Relaxed structures: CaPtAl

One point defect at a time was put into CaPtAl: Pt-on-Al antisite; Pt-on-Ca antisite. The perfect cell has 24 atoms. Its lattice was held, and the atoms relaxed.

CaPtAl (Pbcm), relaxed in PBEsol:
{"group": "Pbcm", "cell": {"a": 5.771, "b": 7.54, "c": 5.617}, "sites": [["Al", "4c", 0.4107, 0.75, 0], ["Ca", "4d", 0.1358, 0.0974, 0.25], ["Pt", "4d", 0.3542, 0.0249, 0.75]]}

CaPtAl (Pbcm), relaxed in r2SCAN+SOC:
{"group": "Pbcm", "cell": {"a": 5.851, "b": 7.547, "c": 5.631}, "sites": [["Al", "4c", 0.4172, 0.75, 0], ["Ca", "4d", 0.1359, 0.0953, 0.25], ["Pt", "4d", 0.3528, 0.0231, 0.75]]}

A neutral Pt-on-Al antisite in CaPtAl (Pbcm), 24-atom cell, relaxed in r2SCAN (doubtful: the result may have an error that comes from the set-up or the analysis):
24
Lattice="-5.8602 0 -5.6637 5.8602 0 -5.6637 0 -7.5172 -5.6637" pbc="T T T"
Pt -3.865 -7.41 -12.802
Pt 2.094 -7.294 -12.766
Ca 0.743 -4.563 -12.72
Pt -1.9 -5.638 -11.327
Al 3.477 -5.638 -11.327
Ca -4.998 -6.801 -9.983
Ca 0.743 -6.713 -9.935
Pt 2.094 -3.982 -9.888
Pt -3.865 -3.866 -9.853
Ca -0.831 -3.092 -9.943
Al -2.399 -5.616 -8.666
Al -3.451 -1.879 -8.496
Al 2.327 -1.879 -8.496
Al 3.461 -5.66 -8.325
Pt -2.086 -3.615 -7.11
Pt 3.724 -3.418 -7.138
Ca 0.862 -4.475 -7.008
Ca -0.831 -0.667 -7.048
Al -3.48 -1.936 -5.678
Al 2.38 -1.823 -5.649
Ca -0.848 -3.043 -4.233
Pt -2.136 -0.34 -4.189
Pt 3.774 -0.143 -4.218
Ca -0.848 -0.716 -1.43

A neutral Pt-on-Al antisite in CaPtAl (Pbcm), 24-atom cell, relaxed in PBEsol (doubtful: the result may have an error that comes from the set-up or the analysis):
24
Lattice="-5.7712 0 -5.6173 5.7712 0 -5.6173 0 -7.54 -5.6173" pbc="T T T"
Pt -3.782 -7.419 -12.684
Pt 2.075 -7.302 -12.666
Ca 0.731 -4.581 -12.614
Pt -1.914 -5.655 -11.235
Al 3.454 -5.655 -11.235
Ca -4.923 -6.803 -9.898
Ca 0.731 -6.729 -9.855
Ca -0.815 -3.089 -9.858
Pt 2.075 -4.008 -9.803
Pt -3.782 -3.891 -9.785
Al -2.329 -5.635 -8.588
Al -3.429 -1.885 -8.426
Al 2.262 -1.885 -8.426
Al 3.442 -5.675 -8.264
Pt -2.064 -3.614 -7.051
Pt 3.66 -3.429 -7.074
Ca 0.848 -4.507 -6.954
Ca -0.815 -0.681 -6.994
Al -3.453 -1.943 -5.628
Al 2.318 -1.827 -5.606
Ca -0.827 -3.037 -4.2
Pt -2.111 -0.341 -4.16
Pt 3.707 -0.156 -4.184
Ca -0.827 -0.733 -1.417

A neutral Pt-on-Al antisite in CaPtAl (Pbcm), 24-atom cell, relaxed in r2SCAN+SOC (doubtful: the result may have an error that comes from the set-up or the analysis):
24
Lattice="-5.8508 0 -5.6307 5.8508 0 -5.6307 0 -7.5474 -5.6307" pbc="T T T"
Pt -3.85 -7.441 -12.728
Pt 2.093 -7.328 -12.691
Ca 0.74 -4.579 -12.644
Pt -1.939 -5.661 -11.261
Al 3.465 -5.661 -11.261
Ca -4.99 -6.825 -9.923
Ca 0.74 -6.742 -9.878
Ca -0.828 -3.108 -9.879
Pt 2.093 -3.993 -9.831
Pt -3.85 -3.88 -9.795
Al -2.399 -5.638 -8.604
Al -3.445 -1.887 -8.446
Al 2.336 -1.887 -8.446
Al 3.451 -5.683 -8.288
Pt -2.088 -3.628 -7.061
Pt 3.719 -3.445 -7.099
Ca 0.861 -4.496 -6.969
Ca -0.828 -0.666 -7.013
Al -3.468 -1.937 -5.641
Al 2.383 -1.837 -5.62
Ca -0.84 -3.047 -4.212
Pt -2.132 -0.329 -4.162
Pt 3.763 -0.145 -4.2
Ca -0.84 -0.726 -1.419

A neutral Pt-on-Ca antisite in CaPtAl (Pbcm), 24-atom cell, relaxed in r2SCAN (doubtful: the result may have an error that comes from the set-up or the analysis):
24
Lattice="-5.8602 0 -5.6637 5.8602 0 -5.6637 0 -7.5172 -5.6637" pbc="T T T"
Pt -0.161 -5.88 -15.575
Pt -3.639 -7.379 -12.859
Ca 0.796 -4.605 -12.832
Pt 2.221 -7.379 -12.628
Al -2.463 -5.737 -11.312
Al 3.577 -5.568 -11.288
Ca 0.851 -6.825 -9.911
Pt -3.822 -4.069 -9.911
Pt 2.095 -3.916 -9.911
Ca -0.79 -3.144 -9.911
Al -2.463 -5.737 -8.511
Al 3.577 -5.568 -8.535
Al -3.451 -1.977 -8.543
Al 2.491 -1.877 -8.463
Ca -0.659 -0.677 -7.288
Pt -2.057 -3.6 -7.166
Ca 0.796 -4.605 -6.991
Pt 3.803 -3.6 -6.993
Al -3.37 -1.877 -5.697
Al 2.409 -1.977 -5.616
Ca -0.771 -3.013 -4.248
Pt 3.701 -0.286 -4.248
Pt -2.013 -0.232 -4.248
Ca -0.659 -0.677 -1.207

A neutral Pt-on-Ca antisite in CaPtAl (Pbcm), 24-atom cell, relaxed in PBEsol (doubtful: the result may have an error that comes from the set-up or the analysis):
24
Lattice="-5.7712 0 -5.6173 5.7712 0 -5.6173 0 -7.54 -5.6173" pbc="T T T"
Pt -0.099 -5.925 -15.448
Pt -3.577 -7.39 -12.739
Ca 0.78 -4.627 -12.72
Pt 2.194 -7.39 -12.539
Al -2.413 -5.747 -11.213
Al 3.55 -5.597 -11.203
Ca 0.83 -6.834 -9.83
Pt -3.753 -4.069 -9.83
Pt 2.075 -3.951 -9.83
Ca -0.775 -3.127 -9.83
Al 3.55 -5.597 -8.457
Al -3.429 -1.968 -8.469
Al -2.413 -5.747 -8.448
Al 2.426 -1.89 -8.397
Ca -0.651 -0.687 -7.215
Pt -2.04 -3.603 -7.104
Ca 0.78 -4.627 -6.941
Pt 3.731 -3.603 -6.939
Al 2.342 -1.968 -5.574
Al -3.345 -1.89 -5.646
Ca -0.761 -3.031 -4.213
Pt 3.652 -0.279 -4.213
Pt -2.002 -0.243 -4.213
Ca -0.651 -0.687 -1.211

A neutral Pt-on-Ca antisite in CaPtAl (Pbcm), 24-atom cell, relaxed in r2SCAN+SOC (doubtful: the result may have an error that comes from the set-up or the analysis):
24
Lattice="-5.8508 0 -5.6307 5.8508 0 -5.6307 0 -7.5474 -5.6307" pbc="T T T"
Pt -0.153 -5.907 -15.484
Pt -3.626 -7.414 -12.778
Ca 0.79 -4.624 -12.75
Pt 2.225 -7.414 -12.56
Al -2.471 -5.756 -11.245
Al 3.57 -5.594 -11.225
Ca 0.851 -6.857 -9.854
Pt -3.824 -4.081 -9.854
Pt 2.094 -3.933 -9.854
Ca -0.788 -3.156 -9.854
Al -2.471 -5.756 -8.463
Al 3.57 -5.594 -8.482
Al -3.436 -1.982 -8.492
Al 2.491 -1.887 -8.416
Ca -0.653 -0.676 -7.246
Pt -2.064 -3.618 -7.123
Ca 0.79 -4.624 -6.957
Pt 3.787 -3.618 -6.954
Al -3.36 -1.887 -5.661
Al 2.415 -1.982 -5.585
Ca -0.773 -3.029 -4.223
Pt 3.7 -0.278 -4.223
Pt -2.014 -0.226 -4.223
Ca -0.653 -0.676 -1.2
